Relaxed structures: LiAlTe2

In LiAlTe2, every Te atom was replaced by S or Se. Each began in the structure of LiAlTe2, and the atoms and the lattice relaxed within its symmetry.

LiAlTe2 (R-3m), relaxed in LDA (GPAW):
{"group": "R-3m", "cell": {"a": 3.953, "c": 20.355}, "sites": [["Al", "3a", 0, 0, 0], ["Li", "3b", 0, 0, 0.5], ["Te", "6c", 0, 0, 0.2563]]}
